Relaxed structures: K2NiF6

In K2NiF6, a fraction x of the K atoms was replaced by Rb. Every composition used one cell of 9 atoms with 2 of these sites, and the atoms and the lattice relaxed.

Rb2NiF6 (Fm-3m), relaxed in PBEsol (VASP):
{"group": "Fm-3m", "cell": {"a": 8.394}, "sites": [["F", "24e", 0, 0, 0.2868], ["Ni", "4b", 0, 0, 0.5], ["Rb", "8c", 0.25, 0.25, 0.25]]}
